Relaxed structures: Cu2CdSnSeSTe2

In Cu2CdSnSeSTe2, every Cu atom was replaced by Li, Ag or Au. Each began in the structure of Cu2CdSnSeSTe2, and the atoms and the lattice relaxed within its symmetry.

Li2CdSnSeSTe2 (Cm), relaxed in PBEsol:
{"group": "Cm", "cell": {"a": 8.356, "b": 8.778, "c": 7.301, "beta": 124.68}, "sites": [["Cd", "2a", 0.2786, 0.5, 0.5534], ["Li", "4b", 0.2396, 0.2371, 0.9759], ["S", "2a", 0.1525, 0, 0.7815], ["Se", "2a", 0.1366, 0.5, 0.8031], ["Sn", "2a", 0.2619, 0, 0.5329], ["Te", "4b", 0.1328, 0.2505, 0.2629]]}

Ag2CdSnSeSTe2 (Cm), relaxed in r2SCAN:
{"group": "Cm", "cell": {"a": 8.575, "b": 8.908, "c": 7.575, "beta": 124.24}, "sites": [["Ag", "4b", 0.2543, 0.2633, 0.0132], ["Cd", "2a", 0.2241, 0, 0.4513], ["S", "2a", 0.356, 0.5, 0.2346], ["Se", "2a", 0.3725, 0, 0.2157], ["Sn", "2a", 0.238, 0.5, 0.4662], ["Te", "4b", 0.3633, 0.2515, 0.7286]]}

Ag2CdSnSeSTe2 (Cm), relaxed in PBEsol:
{"group": "Cm", "cell": {"a": 8.521, "b": 8.816, "c": 7.47, "beta": 124.52}, "sites": [["Ag", "4b", 0.2543, 0.2631, 0.0134], ["Cd", "2a", 0.2234, 0, 0.4505], ["S", "2a", 0.3559, 0.5, 0.2291], ["Se", "2a", 0.3679, 0, 0.2107], ["Sn", "2a", 0.2384, 0.5, 0.4662], ["Te", "4b", 0.3658, 0.2494, 0.734]]}

Au2CdSnSeSTe2 (Cm), unstable to distortion according to a learned potential, relaxed in PBEsol:
{"group": "Cm", "cell": {"a": 8.608, "b": 8.764, "c": 7.401, "beta": 125.47}, "sites": [["Au", "4b", 0.2822, 0.2316, 0.0162], ["Cd", "2a", 0.2031, 0, 0.452], ["S", "2a", 0.3543, 0, 0.2289], ["Se", "2a", 0.3235, 0.5, 0.1965], ["Sn", "2a", 0.2112, 0.5, 0.4604], ["Te", "4b", 0.3846, 0.2496, 0.7405]]}
